Sr2LaRh (R3m)

The starting structure is a calculated one from the Alexandria database (agm003181931).

Structure relaxed by r2SCAN in our DFT code. Also run on that structure: the hybrid HSE06 (our DFT code). Relaxed separately: PBEsol (our DFT code) and the machine-learned potential PET-OMAD-S.

Computing times, on virtual CPUs of a shared AMD EPYC server
Method | k-points | One run
r2SCAN (our DFT code) | 9×9×9 | 70 s on 1 CPU
r2SCAN (VASP) | 9×9×9 | not given
PBEsol (our DFT code) | 9×9×9 | 40 s on 1 CPU
r2SCAN+SOC (our DFT code) | 9×9×9 | 2.1 min on 1 CPU
HSE03 (our DFT code) | 9×9×9 | 71 s on 12 CPUs
HSE06 (our DFT code) | 9×9×9 | 80 s on 12 CPUs
PET-OMAD-S | n/a | under 1 s on 1 CPU
One run is the wall time to compute the 4-atom cell from scratch, at fixed geometry with those k-points, plus any analysis of its bands, orbitals and charges, which differs between methods.

The Fermi velocity is from interpolated bands, which at times puts it 10 to 20% too low. HSE06 tends to make a metal's bands too wide and its moments too large, so a GGA is often nearer to measurement. The density of states is a broadened average over interpolated bands, and can be 20% or more from the value at the Fermi level itself.

Property | r2SCAN | HSE06 | PBEsol | PET-OMAD-S
Formation energy (eV/atom) | −0.323 | n/a | −0.254 | −0.233
Volume per atom (Å³) | 40.70 | n/a | 38.13 | 39.02
Bulk modulus (GPa) | n/a | n/a | 21 | 15
Density of states at E_F (states/eV per atom) | 0.71 | 0.59 | 0.69 | n/a
Shear modulus (GPa) | n/a | n/a | 9 | 8
Debye temperature from elasticity (K) | n/a | n/a | 138 | 131
Highest phonon at Γ (cm⁻¹) | n/a | n/a | 144 | 138
Mean Fermi velocity (10⁵ m/s) | 2.7 | 3.1 | 2.3 | n/a

It has no band gap in r2SCAN. It has none in HSE03 or HSE06 either.

At 0 K, PBEsol finds no imaginary vibration at the zone centre.

The crystal is trigonal (R3m). Its primitive cell in POSCAR format:
Sr2LaRh
1.0
2.1051 3.6462 0
-2.1051 3.6462 0
0 -2.4308 10.6048
Sr Rh La
2 1 1
Direct
0.9989 0.9989 0.9968
0.7827 0.7827 0.3482
0.2723 0.2723 0.8169
0.564 0.564 0.6921